Relaxed structures: Pt3In

One point defect at a time was put into Pt3In: Pt vacancy (site 3 of 3); N interstitial. The perfect cell has 32 atoms. Its lattice was held, and the atoms relaxed.

A neutral Pt vacancy (site 3 of 3) in Pt3In (C2/m), 32-atom cell, relaxed in r2SCAN:
31
Lattice="0 -8.1774 0 8.1774 0 0 2.0444 2.0444 7.7776" pbc="T T T"
Pt 6.156 -8.176 0.003
Pt 8.174 -6.153 0.015
Pt 4.093 -6.143 0.027
Pt 2.035 -4.085 0.027
Pt 6.144 -4.09 0.013
Pt 0.002 -2.022 0.003
Pt 4.088 -2.033 0.013
Pt 2.024 -0.004 0.015
In 1.971 -6.206 1.935
In 6.207 -6.208 1.943
Pt 4.098 -4.08 1.935
Pt 8.17 -4.083 1.949
In 1.969 -1.971 1.943
In 6.208 -1.969 1.935
Pt 4.094 -0.008 1.949
Pt 4.078 -6.126 3.852
Pt 8.186 -6.133 3.889
Pt 2.051 -4.1 3.852
Pt 6.124 -4.088 3.867
Pt 4.09 -2.054 3.867
Pt 8.176 -2.049 3.897
Pt 2.044 0.008 3.889
Pt 6.129 -0.002 3.897
Pt 6.124 -6.124 5.812
In 4.09 -4.087 5.844
In 8.174 -4.087 5.83
Pt 2.053 -2.054 5.812
In 4.09 -0.003 5.83
In 8.175 -0.003 5.83
Pt 2.053 -6.125 5.857
Pt 6.126 -2.051 5.856

A neutral Pt vacancy (site 3 of 3) in Pt3In (C2/m), 32-atom cell, relaxed in PBEsol (doubtful: it relaxed to a cell whose proportions differ from the given one's by over 8%):
31
Lattice="0 -8.1223 0 8.1223 0 0 2.0306 2.0306 7.7563" pbc="T T T"
Pt 4.065 -6.1 0.032
Pt 8.118 -6.108 0.007
Pt 2.022 -4.057 0.032
Pt 6.101 -4.062 0.018
Pt 4.06 -2.022 0.018
Pt 2.015 -0.004 0.007
In 1.953 -6.169 1.928
In 6.17 -6.171 1.937
Pt 4.068 -4.054 1.936
Pt 8.116 -4.057 1.948
In 1.951 -1.953 1.937
In 6.171 -1.951 1.928
Pt 4.065 -0.007 1.948
Pt 4.052 -6.085 3.84
Pt 2.037 -4.07 3.84
Pt 8.13 -6.088 3.884
Pt 6.083 -4.059 3.853
Pt 4.063 -2.04 3.853
Pt 8.12 -2.037 3.889
Pt 2.034 0.008 3.884
Pt 6.085 -0.002 3.889
Pt 2.04 -6.082 5.834
Pt 6.081 -6.082 5.794
In 4.065 -4.058 5.827
In 8.118 -4.057 5.817
Pt 2.041 -2.041 5.794
Pt 6.084 -2.039 5.839
In 4.065 -0.005 5.817
In 8.118 -0.004 5.816
Pt 8.14 -6.091 7.751
Pt 2.032 0.018 7.751

A neutral N interstitial in Pt3In (C2/m), 32-atom cell, relaxed in r2SCAN:
33
Lattice="0 -8.1774 0 8.1774 0 0 2.0444 2.0444 7.7776" pbc="T T T"
Pt 4.093 -6.079 0.011
Pt 6.082 -4.086 0.007
Pt 1.995 -4.039 0.032
Pt 4.033 -2 0.024
Pt 8.189 -6.093 0.074
Pt 6.099 -0.006 0.073
N 0.916 -0.931 0.932
In 2.051 -6.091 1.976
In 6.067 -6.053 1.979
Pt 4.085 -4.08 1.981
Pt 8.14 -4.022 1.961
In 6.077 -2.037 1.977
Pt 4.014 0.036 1.957
Pt 8.015 0.164 2.104
In 2.141 -2.161 2.162
Pt 4.075 -6.121 3.948
Pt 8.17 -6.047 3.934
Pt 6.136 -4.05 3.939
Pt 4.119 -1.99 3.946
Pt 8.119 -2.002 3.911
Pt 1.994 0.032 3.927
Pt 6.031 0.052 3.925
Pt 2.022 -4.155 3.952
Pt 6.181 -6.077 5.835
In 4.071 -4.004 5.816
Pt 1.991 -2.095 5.802
In 8.079 0.034 5.8
Pt 2.044 -6.135 5.9
In 8.177 -4.069 5.891
Pt 6.101 -2.007 5.892
In 4.058 0.008 5.859
Pt 10.068 -0.124 7.649
Pt 4.204 -5.991 7.661

A neutral N interstitial in Pt3In (C2/m), 32-atom cell, relaxed in PBEsol (doubtful: it relaxed to a cell whose proportions differ from the given one's by over 8%):
33
Lattice="0 -8.1223 0 8.1223 0 0 2.0306 2.0306 7.7563" pbc="T T T"
Pt 4.066 -6.037 0.011
Pt 6.04 -4.061 0.009
Pt 1.983 -4.014 0.032
Pt 4.009 -1.987 0.025
Pt 8.131 -6.053 0.072
Pt 6.059 -0.004 0.071
N 0.905 -0.92 0.923
In 2.034 -6.052 1.969
In 6.027 -6.015 1.973
Pt 4.058 -4.055 1.979
Pt 8.086 -3.997 1.958
In 6.039 -2.02 1.97
Pt 3.99 0.036 1.955
In 2.127 -2.143 2.147
Pt 7.961 0.162 2.104
Pt 4.045 -6.079 3.938
Pt 8.113 -6.005 3.923
Pt 2.007 -4.123 3.939
Pt 6.093 -4.023 3.926
Pt 4.09 -1.978 3.935
Pt 8.068 -1.991 3.9
Pt 1.983 0.031 3.917
Pt 5.99 0.05 3.917
Pt 6.137 -6.038 5.817
In 4.044 -3.978 5.802
Pt 1.981 -2.079 5.784
In 8.027 0.033 5.785
Pt 2.028 -6.092 5.881
In 8.122 -4.041 5.876
Pt 6.062 -1.994 5.872
In 4.03 0.01 5.85
Pt 4.177 -5.946 7.641
Pt 9.996 -0.125 7.629
